Y3PbVO8 (Cmcm)

The starting structure is that of La3PbVO8 (Cmcm), with La replaced by Y.

Method
VASP relaxed the atoms and the lattice in PBE+U, with PBE PAW potentials (O, V_pv, Y_sv, Pb_d), a 520 eV cutoff, Gaussian smearing of 0.05 eV, U = 3.25 eV on V d and 4×4×3 k-points along the computed cell's own vectors. r2SCAN was run once at that geometry, with no U, from the same starting spins. The spins are collinear and spin–orbit coupling is left out, so no moment has an orbital part. An atom's moment is the part within a sphere round it, so the atoms' moments needn't add up to the cell's.

Computing times, on virtual CPUs of a shared Intel Xeon server
Method | k-points | Work | Runs | Total CPU time
PBE+U (VASP) | 4×4×3 | 1 cell of 26 atoms, relaxed | 3 | 2.4 h
r2SCAN (VASP) | 4×4×3 | 1 cell of 26 atoms, fixed geometry | 1 | 1.6 h
A total includes any relaxation, mostly from another method's geometry, and further runs for band edges, spin states, other properties or references, whose cells and meshes can differ.

The PBE+U formation energy is against the pure elements, each relaxed by the same method but with no U on V. It includes the fitted corrections of Wang et al. (2021) that the Materials Project uses: −0.687 eV for each O and −1.700 eV for each V. In a test on known compounds, such values lay typically 0.05 eV per atom from measured enthalpies, and over 0.18 in one case of ten. It doesn't show whether the crystal is stable against other compounds.

Results
Property | Method and value
Net spin moment of the 26-atom cell | PBE+U gives 0.00 μB, r2SCAN gives 0.01 μB
Formation energy | PBE+U gives −3.221 eV/atom
Volume | PBE+U gives 14.55 Å³ per atom

In PBE+U the state given has no atom with a moment of 0.1 μB or more, and a gap at the computed k-points. Its spins started with sizes of 3 μB on V. The crystal was first relaxed from a start with parallel spins, and one other pattern of signs was then tried at that geometry. That ended with much the same moments as the first. An order that wasn't tried may lie lower. The relaxation kept the symmetry of the atoms and their starting spins. Any distortions of under 0.02 Å were then averaged out.

Structure
The crystal is orthorhombic, Cmcm (No. 63), with a = 5.667 Å, b = 17.870 Å, c = 7.469 Å. These and the sites are of the conventional cell, and the computed one has 26 atoms.

Element | Site | Position | Spin moment in PBE+U (μB) | Spin moment in r2SCAN (μB)
O | 8f | 0, 0.2494, 0.5698 | 0.00 | 0.00
O | 8e | 0.2464, 0, 0 | 0.00 | 0.00
O | 8g | 0.2529, 0.3873, 1/4 | 0.00 | 0.00
O | 8g | 0.2493, 0.1305, 1/4 | 0.00 | 0.00
V | 4c | 0, 0.6907, 1/4 | 0.00 | 0.00
Y | 4c | 0, 0.4867, 1/4 | 0.00 | 0.00
Y | 8f | 0, 0.0976, 0.5135 | 0.00 | 0.00
Pb | 4c | 0, 0.2888, 1/4 | 0.00 | 0.00